Tetragonal CaGa2S4 from first principles

This crystal was derived from CaIn2S4 (I422; itself made from CaIn2Te4 by substitution) by replacing In by Ga.

The geometry is from r2SCAN (VASP, 450 eV cutoff) under symmetry constraints. Single-point runs followed with G0W0@HSE06 (VASP). Values from PBEsol (VASP) follow a separate relaxation.

Computing times, on virtual CPUs of a shared AMD EPYC server
Method | k-points | One run
r2SCAN (VASP) | 7×7×7 | not given
r2SCAN (GPAW) | 7×7×7 | 4.1 min on 2 CPUs
PBEsol (VASP) | 7×7×7 | not given
MS2 (VASP) | 7×7×7 | not given
HSE06 (VASP) | 4×4×4 | not given
G0W0@HSE06 (VASP) | 3×3×3 | not given
evGW0@r2SCAN (VASP) | 3×3×3 | not given
G0W0+BSE (VASP) | 6×6×6 | not given
One run is the wall time to compute the 7-atom cell from scratch, at fixed geometry with those k-points, plus any analysis of its bands, orbitals and charges, which differs between methods. The time of a method with +BSE in its name includes its semilocal bands and screening, but not the run whose gap it borrows.

The G0W0@HSE06 k-mesh misses a band edge, which was reached by a step of 0.34 eV along the r2SCAN bands. The formation energy's elemental references include the S8 molecule.

{"space_group": "I422 (No. 97)", "abc_angstrom": [7.216, 7.216, 5.955], "angles": [90, 90, 90], "sites": [["S", "8j", 0.33, 0.17, 0.25], ["Ca", "2b", 0, 0, 0.5], ["Ga", "4c", 0, 0.5, 0]]}

Property | r2SCAN | G0W0@HSE06 | PBEsol
Band gap (eV) | 3.04 | 4.63 | 2.46
Formation energy (eV/atom) | −1.279 | n/a | −1.119
Volume per atom (Å³) | 22.15 | n/a | 21.27
Harmonic-mean electron mass (m_e) | n/a | n/a | 0.357
Harmonic-mean hole mass (m_e) | 0.78 | n/a | 0.73

In r2SCAN the gap is indirect; the valence edge is mainly S p; the conduction edge is mainly Ga s and S p. The self-consistent evGW0@r2SCAN in the program VASP gives a band gap of 4.66 eV. Excitons were added by the Bethe-Salpeter equation (G0W0+BSE, in VASP), on r2SCAN bands moved rigidly to the gap of G0W0@HSE06. The equation's k-mesh and limited bands can put its refractive index 5% off, or 10% near the absorption edge. Too narrow a borrowed gap puts the excitons too low by as much, and an index too high. In G0W0+BSE, the mean refractive index at 589 nm is 2.34.

At 0 K, the machine-learned potential MACE-MPA-0 finds no imaginary vibration in a supercell of 56 atoms.